Orthorhombic Fe5Au4Ag from first principles

The starting structure is that of AuCu (Imma), with Cu replaced by Fe, and the Au on one of its sites replaced by Ag.

Method
VASP relaxed the atoms and the lattice in PBE, with PBE PAW potentials (Fe_pv, Ag, Au), a 520 eV cutoff, Gaussian smearing of 0.1 eV and 7×7×7 k-points along the computed cell's own vectors. The spins are collinear and spin–orbit coupling is left out, so no moment has an orbital part. An atom's moment is the part within a sphere round it, so the atoms' moments needn't add up to the cell's. In a test, such moments on V to Ni lay typically 0.2 to 0.4 μB from measured ordered moments. In a test, a search of spin orders like the one below ended with antiparallel spins for three in four known antiferromagnets, and with parallel ones for seven in eight ferromagnets.

Computing times, on virtual CPUs of a shared server
Method | k-points | Work | Runs | Total CPU time
PBE (VASP) | 7×7×7 | 1 cell of 20 atoms, relaxed | 4 | 21 h
A total includes any relaxation, mostly from another method's geometry, and further runs for band edges, spin states, other properties or references, whose cells and meshes can differ.

The PBE formation energy is against the pure elements, each relaxed by the same method, and has no fitted corrections. In a test on known compounds, such values lay typically 0.05 eV per atom from measured enthalpies, and over 0.18 in one case of ten.

Structure
The crystal is orthorhombic, Imma (No. 74), with a = 3.928 Å, b = 3.944 Å, c = 39.053 Å. These and the sites are of the conventional cell, and the computed one has 20 atoms.

Element | Site | Position | Spin moment in PBE (μB)
Fe | 4e | 0, 3/4, 0.2254 | 2.87
Fe | 4e | 0, 3/4, 0.1253 | 2.94
Fe | 4e | 0, 1/4, 0.1762 | 2.90
Fe | 4e | 0, 1/4, 0.0749 | 2.93
Fe | 4e | 0, 3/4, 0.0251 | 2.94
Ag | 4e | 0, 1/4, 0.3745 | 0.00
Au | 4e | 0, 1/4, 0.2751 | 0.07
Au | 4e | 0, 1/4, 0.6748 | 0.05
Au | 4e | 0, 1/4, 0.4748 | 0.06
Au | 4e | 0, 1/4, 0.5757 | 0.05

Results
Property | Method and value
Net spin moment of the 20-atom cell | PBE gives 29.44 μB
Formation energy | PBE gives 0.199 eV/atom
Volume | PBE gives 15.12 Å³ per atom

In PBE the state given has parallel spins, and no gap or one of under 0.1 eV. Its spins started with sizes of 3 μB on Fe. The crystal was first relaxed from a start with parallel spins, and two other patterns of signs were then tried at that geometry. The first state is the one given. The nearest other had antiparallel spins that don't cancel, with a net moment of 6.23 μB for this cell, and lay 53 meV per atom of Fe above it. An order that wasn't tried may lie lower. The relaxation kept the symmetry of the atoms and their starting spins. Any distortions of under 0.02 Å were then averaged out.

As the formation energy is positive, the crystal is unstable against its elements in this method.